Relaxed structures: AlNbO4

In AlNbO4, one Al atom in 6 was replaced by Mn or Au. All runs used one cell of 36 atoms, in which the atoms and the lattice relaxed.

AlNbO4 (C2/m), relaxed in r2SCAN+rVV10:
{"group": "C2/m", "cell": {"a": 12.111, "b": 3.759, "c": 6.472, "beta": 107.79}, "sites": [["Al", "4i", 0.202, 0, 0.3236], ["Nb", "4i", 0.1047, 0, 0.7368], ["O", "4i", 0.0574, 0, 0.363], ["O", "4i", 0.1407, 0, 0.0268], ["O", "4i", 0.1424, 0.5, 0.703], ["O", "4i", 0.2366, 0.5, 0.3578]]}

Mn substituting for Al in AlNbO4 (C2/m), 1 in 6, spin-polarized, relaxed in HSE06:
36
Lattice="2.0017 -3.7654 -6.1519 -4.1292 1.8818 -6.15 6.1298 5.6459 -0.0004" pbc="T T T"
O 1.633 1.887 -10.473
Mn -0.306 -1.886 -10.302
O 0.115 0.013 -10.088
O 3.826 3.77 -10.023
O -0.18 -1.888 -8.375
O 2.045 0.014 -8.372
O -0.208 1.88 -8.348
O 1.978 3.768 -8.322
Al 0.187 0.006 -8.132
Al 0.141 3.77 -8.128
O -1.776 -0.019 -7.967
O 4.34 1.898 -7.975
Nb 3.815 0.011 -7.783
Nb -2.31 1.869 -7.806
Nb 3.755 3.762 -7.791
O 0.343 -0.037 -6.31
O 6.452 1.886 -6.319
O 0.285 3.794 -6.298
O 3.678 0.006 -6.006
O -2.432 1.876 -6.022
O 3.661 3.76 -6.008
Nb 0.225 -0.012 -4.532
Nb 6.251 1.884 -4.541
Nb 0.219 3.774 -4.522
O -0.097 1.876 -4.333
O 5.757 3.763 -4.332
Al 3.834 0 -4.169
Al 3.823 3.765 -4.174
O 1.994 -0.078 -3.921
O 4.166 1.882 -3.942
O 1.987 3.84 -3.928
O 4.246 5.632 -3.944
O 0.046 -0.023 -2.226
O 3.913 3.769 -2.206
Al 4.313 5.631 -1.983
O 2.32 1.882 -1.842

Mn substituting for Al in AlNbO4 (C2/m), 1 in 6, spin-polarized, relaxed in PBEsol:
36
Lattice="2.0091 -3.7696 -6.1587 -4.1374 1.8841 -6.1546 6.1452 5.6522 -0.0027" pbc="T T T"
O 1.636 1.887 -10.478
Mn -0.305 -1.888 -10.32
O 0.108 0.005 -10.103
O 3.86 3.776 -10.038
O -0.171 -1.889 -8.379
O 2.048 0.014 -8.387
O -0.197 1.88 -8.356
O 1.988 3.773 -8.344
Al 0.189 0.003 -8.142
Al 0.145 3.773 -8.14
O -1.773 -0.018 -7.976
O 4.359 1.899 -7.991
Nb 3.83 0.011 -7.802
Nb -2.31 1.871 -7.817
Nb 3.777 3.766 -7.812
O 0.346 -0.036 -6.317
O 6.471 1.892 -6.328
O 0.288 3.793 -6.311
O 3.686 0.005 -6.012
O -2.426 1.879 -6.012
O 3.673 3.764 -6.015
Nb 0.221 -0.01 -4.526
Nb 6.271 1.886 -4.536
Nb 0.215 3.776 -4.52
O -0.102 1.878 -4.32
O 5.767 3.769 -4.329
Al 3.842 0.003 -4.176
Al 3.832 3.765 -4.182
O 4.168 1.884 -3.951
O 4.249 5.647 -3.953
O 2 -0.081 -3.916
O 1.994 3.846 -3.93
O 0.042 -0.024 -2.226
O 3.931 3.774 -2.21
Al 4.323 5.642 -1.986
O 2.328 1.883 -1.849

Mn substituting for Al in AlNbO4 (C2/m), 1 in 6, spin-polarized, relaxed in r2SCAN:
36
Lattice="2.0104 -3.7715 -6.1758 -4.1318 1.8848 -6.1689 6.1412 5.6551 -0.0054" pbc="T T T"
O 1.641 1.89 -10.509
Mn -0.299 -1.889 -10.338
O 0.115 0.015 -10.122
O 3.852 3.776 -10.063
O -0.161 -1.89 -8.4
O 2.049 0.017 -8.405
O -0.192 1.884 -8.379
O 1.984 3.774 -8.357
Al 0.194 0.007 -8.165
Al 0.147 3.776 -8.162
O -1.767 -0.02 -7.996
O 4.361 1.901 -8.01
Nb 3.827 0.011 -7.811
Nb -2.31 1.872 -7.83
Nb 3.769 3.768 -7.819
O 6.473 1.89 -6.357
O 0.349 -0.036 -6.343
O 0.288 3.798 -6.333
O 3.689 0.007 -6.021
O -2.43 1.88 -6.031
O 3.673 3.765 -6.023
Nb 0.229 -0.012 -4.552
Nb 6.27 1.887 -4.567
Nb 0.223 3.78 -4.543
O -0.099 1.879 -4.34
O 5.766 3.768 -4.349
Al 3.843 0.003 -4.184
Al 3.833 3.767 -4.189
O 4.166 1.885 -3.959
O 4.248 5.639 -3.959
O 2.005 -0.08 -3.935
O 1.998 3.848 -3.944
O 0.041 -0.026 -2.235
O 3.931 3.774 -2.219
Al 4.323 5.64 -1.997
O 2.328 1.885 -1.855

Mn substituting for Al in AlNbO4 (C2/m), 1 in 6, spin-polarized, relaxed in r2SCAN+rVV10:
36
Lattice="2.0067 -3.7642 -6.1655 -4.1214 1.8812 -6.1577 6.127 5.6441 -0.0063" pbc="T T T"
O 1.639 1.887 -10.487
Mn -0.296 -1.885 -10.32
O 0.112 0.015 -10.108
O 3.85 3.769 -10.044
O -0.156 -1.887 -8.382
O 2.044 0.017 -8.395
O -0.187 1.88 -8.362
O 1.98 3.767 -8.349
Al 0.195 0.006 -8.152
Al 0.148 3.768 -8.15
O -1.761 -0.02 -7.984
O 4.353 1.897 -8
Nb 3.819 0.011 -7.799
Nb -2.303 1.868 -7.816
Nb 3.763 3.761 -7.807
O 0.351 -0.037 -6.334
O 6.462 1.886 -6.348
O 0.289 3.791 -6.325
O 3.679 0.006 -6.009
O -2.425 1.877 -6.018
O 3.664 3.757 -6.011
Nb 6.257 1.883 -4.558
Nb 0.228 -0.013 -4.544
Nb 0.222 3.774 -4.535
O -0.098 1.876 -4.327
O 5.754 3.761 -4.339
Al 3.834 0.003 -4.177
Al 3.823 3.76 -4.182
O 4.153 1.881 -3.956
O 4.236 5.628 -3.956
O 2.002 -0.083 -3.924
O 1.995 3.843 -3.934
O 0.039 -0.027 -2.234
O 3.925 3.766 -2.213
Al 4.314 5.63 -1.995
O 2.32 1.882 -1.857

Au substituting for Al in AlNbO4 (C2/m), 1 in 6, relaxed in HSE06:
36
Lattice="2.0513 -3.7692 -6.1879 -4.1878 1.8801 -6.1697 6.2311 5.6407 -0.01" pbc="T T T"
O 1.63 1.883 -10.512
Au -0.227 -1.891 -10.366
O 0.164 0.047 -10.12
O 3.699 3.769 -9.995
O -0.088 -1.899 -8.396
O 2.113 0.027 -8.423
O -0.214 1.874 -8.386
O 1.949 3.768 -8.24
Al 0.224 0.018 -8.15
Al 0.113 3.77 -8.143
O -1.773 -0.059 -8.001
O 4.427 1.914 -8.018
Nb -2.324 1.844 -7.9
Nb 3.895 0.022 -7.839
Nb 3.743 3.751 -7.836
O 6.595 1.867 -6.375
O 0.379 -0.059 -6.342
O 0.213 3.811 -6.303
O 3.751 0.015 -6.06
O -2.433 1.87 -6.127
O 3.712 3.738 -6.041
Nb 0.296 -0.027 -4.557
Nb 6.282 1.881 -4.6
Nb 0.272 3.783 -4.527
O 5.81 3.76 -4.371
O 0.27 1.864 -4.35
Al 3.902 0.009 -4.212
Al 3.872 3.75 -4.215
O 2.065 -0.19 -3.955
O 4.203 1.879 -3.957
O 2.038 3.95 -3.965
O 4.36 5.59 -3.967
O 0.071 -0.06 -2.27
O 3.952 3.771 -2.229
Al 4.416 5.601 -1.98
O 2.344 1.887 -1.894

Au substituting for Al in AlNbO4 (C2/m), 1 in 6, relaxed in PBEsol:
36
Lattice="2.0526 -3.7792 -6.1925 -4.1983 1.8859 -6.1774 6.2427 5.6562 -0.0079" pbc="T T T"
O 1.628 1.888 -10.515
Au -0.224 -1.894 -10.382
O 0.159 0.054 -10.132
O 3.731 3.777 -10.007
O -0.096 -1.902 -8.392
O 2.106 0.03 -8.431
O -0.211 1.882 -8.395
O 1.952 3.778 -8.278
Al 0.216 0.023 -8.156
Al 0.11 3.779 -8.155
O -1.774 -0.056 -8.014
O 4.445 1.917 -8.028
Nb 3.9 0.021 -7.855
Nb -2.334 1.85 -7.921
Nb 3.763 3.762 -7.859
O 6.598 1.876 -6.369
O 0.369 -0.054 -6.346
O 0.212 3.815 -6.316
O 3.752 0.014 -6.062
O -2.429 1.879 -6.132
O 3.715 3.749 -6.049
Nb 6.295 1.886 -4.579
Nb 0.282 -0.026 -4.548
Nb 0.264 3.793 -4.523
O 5.814 3.77 -4.362
O 0.283 1.871 -4.334
Al 3.903 0.016 -4.218
Al 3.874 3.753 -4.221
O 4.195 1.883 -3.964
O 2.04 3.97 -3.963
O 4.366 5.6 -3.97
O 2.065 -0.199 -3.949
O 0.059 -0.06 -2.267
O 3.964 3.777 -2.228
Al 4.413 5.616 -1.974
O 2.342 1.892 -1.906

Au substituting for Al in AlNbO4 (C2/m), 1 in 6, relaxed in r2SCAN:
36
Lattice="2.0556 -3.778 -6.2117 -4.1927 1.8842 -6.1919 6.2402 5.6536 -0.0111" pbc="T T T"
O 1.631 1.888 -10.549
Au -0.222 -1.895 -10.404
O 0.162 0.056 -10.153
O 3.719 3.777 -10.033
O 2.111 0.033 -8.453
O -0.072 -1.903 -8.415
O -0.205 1.881 -8.418
O 1.949 3.776 -8.28
Al 0.225 0.021 -8.182
Al 0.112 3.778 -8.178
O 4.448 1.919 -8.051
O -1.766 -0.06 -8.032
Nb 3.9 0.022 -7.865
Nb -2.331 1.847 -7.931
Nb 3.754 3.759 -7.866
O 0.377 -0.055 -6.374
O 6.611 1.87 -6.407
O 0.207 3.817 -6.338
O 3.756 0.016 -6.073
O -2.443 1.876 -6.146
O 3.718 3.744 -6.057
Nb 0.295 -0.029 -4.576
Nb 6.296 1.885 -4.62
Nb 0.273 3.793 -4.548
O 0.285 1.869 -4.355
O 5.814 3.767 -4.386
Al 3.906 0.014 -4.227
Al 3.876 3.753 -4.23
O 2.072 -0.199 -3.969
O 4.196 1.882 -3.973
O 2.046 3.968 -3.98
O 4.362 5.594 -3.979
O 0.061 -0.065 -2.28
O 3.966 3.776 -2.239
Al 4.42 5.612 -1.989
O 2.344 1.892 -1.909

Au substituting for Al in AlNbO4 (C2/m), 1 in 6, relaxed in r2SCAN+rVV10:
36
Lattice="2.0485 -3.7717 -6.2 -4.1816 1.8808 -6.1813 6.2219 5.6438 -0.0099" pbc="T T T"
O 1.625 1.886 -10.525
Au -0.218 -1.892 -10.385
O 0.158 0.057 -10.138
O 3.716 3.769 -10.013
O -0.07 -1.899 -8.397
O 2.099 0.035 -8.44
O -0.204 1.878 -8.401
O 1.94 3.769 -8.274
Al 0.223 0.022 -8.167
Al 0.109 3.77 -8.165
O -1.76 -0.06 -8.018
O 4.439 1.915 -8.035
Nb 3.887 0.022 -7.852
Nb -2.327 1.843 -7.919
Nb 3.745 3.753 -7.852
O 0.374 -0.055 -6.363
O 6.596 1.866 -6.392
O 0.201 3.809 -6.33
O 3.74 0.015 -6.06
O -2.437 1.874 -6.134
O 3.703 3.737 -6.044
Nb 0.29 -0.03 -4.567
Nb 6.28 1.881 -4.606
Nb 0.269 3.787 -4.539
O 5.796 3.759 -4.373
O 0.296 1.867 -4.337
Al 3.892 0.015 -4.22
Al 3.862 3.746 -4.222
O 2.065 -0.209 -3.958
O 4.177 1.879 -3.968
O 2.04 3.972 -3.968
O 4.347 5.584 -3.975
O 0.056 -0.067 -2.277
O 3.956 3.768 -2.232
Al 4.405 5.602 -1.983
O 2.331 1.888 -1.913
